Relaxed structures: MnGe4Se5

The outermost plane of Ge on both faces of a (100) film of MnGe4Se5 was replaced by Sn or Pb. The film has 20 atoms in its cell. They relaxed, at the in-plane lattice that an earlier step gave it.

A (100) film of MnGe4Se5, about 9 Å thick, spin-polarized, relaxed in PBEsol (GPAW):
20
Lattice="8.7147 0 0 0 5.516 0 0 0 21.0032" pbc="T T F"
Se 0.821 5.427 6.609
Ge 0.672 2.804 6.766
Ge 7.139 0.019 7.532
Se 6.889 2.649 7.491
Se 4.355 5.458 8.268
Mn 4.457 2.712 8.479
Se 1.903 2.673 8.997
Ge 1.843 5.509 8.954
Se 7.803 5.429 10.09
Ge 7.834 2.704 10.194
Ge 5.238 5.462 10.809
Se 5.269 2.671 10.913
Ge 2.514 2.751 12.049
Se 2.454 5.431 12.007
Mn 8.615 5.47 12.524
Se 0.002 2.7 12.736
Ge 5.933 2.777 13.471
Se 6.183 5.407 13.512
Ge 3.685 0.046 14.238
Se 3.536 2.669 14.394

A (100) film of MnGe4Se5, about 9 Å thick, with Sn for the outermost Ge, spin-polarized, relaxed in PBEsol (GPAW):
20
Lattice="8.7147 0 0 0 5.516 0 0 0 20.7855" pbc="T T F"
Sn 0.707 2.733 6.389
Se 0.812 5.47 6.563
Se 6.802 2.661 7.343
Ge 7.068 0.014 7.446
Se 4.349 5.453 8.216
Mn 4.438 2.716 8.387
Se 1.912 2.691 8.881
Ge 1.831 5.487 8.918
Ge 7.841 2.708 10.032
Se 7.786 5.452 9.972
Se 5.286 2.694 10.814
Ge 5.231 5.466 10.754
Ge 2.526 2.729 11.868
Se 2.446 5.45 11.905
Mn 8.634 5.474 12.398
Se 0.008 2.695 12.57
Ge 6.004 2.772 13.34
Se 6.27 5.419 13.443
Se 3.546 2.712 14.223
Sn 3.65 5.491 14.396

A (100) film of MnGe4Se5, about 9 Å thick, with Pb for the outermost Ge, spin-polarized, relaxed in PBEsol (GPAW):
20
Lattice="8.7147 0 0 0 5.516 0 0 0 20.7855" pbc="T T F"
Pb 0.632 2.738 6.181
Se 0.847 5.48 6.637
Se 6.722 2.632 7.311
Ge 7.042 0.026 7.46
Se 4.351 5.446 8.273
Mn 4.403 2.713 8.401
Se 1.884 2.692 8.799
Ge 1.832 5.505 8.988
Ge 7.849 2.709 9.99
Se 7.776 5.443 9.973
Se 5.296 2.685 10.812
Ge 5.223 5.467 10.795
Ge 2.526 2.747 11.798
Se 2.473 5.45 11.986
Mn 8.669 5.471 12.384
Se 0.006 2.688 12.513
Ge 6.03 2.784 13.326
Se 6.35 5.39 13.475
Se 3.51 2.722 14.149
Pb 3.725 5.496 14.604
